Relaxed structures: GeSi11

In GeSi11, every Ge atom was replaced by C or Pb. Each began in the structure of GeSi11, and the atoms and the lattice relaxed within its symmetry.

PbSi11 (P3m1), held on the lattice of GeSi11, relaxed in PBEsol:
{"group": "P3m1", "cell": {"a": 3.855, "c": 18.875}, "sites": [["Pb", "1a", 0, 0, 0.1299], ["Si", "1a", 0, 0, 0.2668], ["Si", "1a", 0, 0, 0.624], ["Si", "1a", 0, 0, 0.7464], ["Si", "1b", "1/3", "2/3", 0.3038], ["Si", "1b", "1/3", "2/3", 0.4264], ["Si", "1b", "1/3", "2/3", 0.7843], ["Si", "1b", "1/3", "2/3", 0.9069], ["Si", "1c", "2/3", "1/3", 0.0663], ["Si", "1c", "2/3", "1/3", 0.4639], ["Si", "1c", "2/3", "1/3", 0.5863], ["Si", "1c", "2/3", "1/3", 0.9451]]}
